Crystal record: Sc2V2CoCu (P4/mmm)

This crystal was modelled from Sc2V2NiAg (P4/mmm; itself made from Ti4AgCu by substitution) by replacing Ag by Cu, then replacing Ni by Co.

PBEsol: plane-wave DFT (Quantum ESPRESSO), gave the structure
PET-OMat-S: machine-learned potential, relaxed for itself

Computing times, on virtual CPUs of a shared server
Method | k-points | One run
PBEsol (Quantum ESPRESSO) | 14×14×4 | 3.4 min on 8 CPUs
PET-OMat-S | n/a | under 1 s on 1 CPU
One run is the wall time to compute the 6-atom cell from scratch, at fixed geometry with those k-points, plus any analysis of its bands, orbitals and charges, which differs between methods.

A machine-learned potential finds that this structure, once disturbed, distorts and gains at least 19 meV per atom. The density of states is a broadened average over interpolated bands, and can be 20% or more from the value at the Fermi level itself. The spins were started parallel, and another order may lie lower.

The crystal is tetragonal (P4/mmm). Its primitive cell in POSCAR format:
Sc2V2CoCu
1.0
2.926 0 0
0 2.926 0
0 0 10.3772
Sc V Co Cu
2 2 1 1
Direct
0.5 0.5 0.1797
0.5 0.5 0.8203
0 0 0.6337
0 0 0.3663
0.5 0.5 0.5
0 0 0

At 0 K, PET-OMat-S finds it unstable, with imaginary vibration in a supercell of 24 atoms (down to 75i cm⁻¹).

Property | PBEsol | PET-OMat-S
Formation energy (eV/atom) | 0.010 | 0.000
Spin moment per atom (μB) | 0.11 | n/a
Volume per atom (Å³) | 14.81 | 15.59
Bulk modulus (GPa) | n/a | 105
Density of states at E_F (states/eV per atom) | 0.81 | n/a

It has no band gap in PBEsol, and the states at the Fermi level are mainly V d and Co d.